SrY2S3 (Immm)

This crystal was modelled from SrY2S3 (P-3m1) by rearranging the Sr and Y atoms into a pattern of space group P3m1, then relaxing it anew from a structure of space group Immm.

Structure relaxed by r2SCAN in the program VASP. Relaxed separately: PBEsol (VASP) and the machine-learned potential PET-OMat-S.

Computing times, on virtual CPUs of a shared Intel Xeon server
Method | k-points | One run
r2SCAN (VASP) | 9×9×9 | not given
r2SCAN (GPAW) | 9×9×9 | 6.9 min on 8 CPUs
PBEsol (VASP) | 9×9×9 | not given
rSCAN (VASP) | 9×9×9 | not given
r2SCAN-L (VASP) | 9×9×9 | not given
HSE06 (VASP) | 8×8×8 | not given
HSEsol (VASP) | 8×8×8 | not given
PET-OMat-S | n/a | under 1 s on 1 CPU
One run is the wall time to compute the 6-atom cell from scratch, at fixed geometry with those k-points, plus any analysis of its bands, orbitals and charges, which differs between methods. HSE06 (VASP) takes its exact exchange from every second k-point along each axis. HSEsol (VASP) takes its exact exchange from every second k-point along each axis.

The formation energy's elemental references include the S8 molecule. The density of states is a broadened average over interpolated bands, and can be 20% or more from the value at the Fermi level itself.

The crystal is orthorhombic (Immm). Its primitive cell in POSCAR format:
SrY2S3
1.0
-3.9887 0 0
0 5.6905 0
1.9944 -2.8453 -6.0238
S Sr Y
3 1 2
Direct
0 0.5 0
0.3227 0.8227 0.6454
0.6773 0.1773 0.3546
0 0 0
0.6623 0.6623 0.3246
0.3377 0.3377 0.6754

At 0 K, PET-OMat-S finds no imaginary vibration in a supercell of 48 atoms. In r2SCAN another structure, of space group P-3m1, lies 37 meV/atom lower.

Formation energy (eV/atom): r2SCAN gives −2.294, PBEsol gives −2.112, PET-OMat-S gives −2.010
Volume per atom (Å³): r2SCAN gives 22.79, PBEsol gives 21.96, PET-OMat-S gives 22.90
Bulk modulus (GPa): PET-OMat-S gives 75
Density of states at E_F (states/eV per atom): r2SCAN gives 0.35, PBEsol gives 0.35

It has no band gap in r2SCAN, and the states at the Fermi level are mainly Y d. It has none in HSE06 or HSEsol either.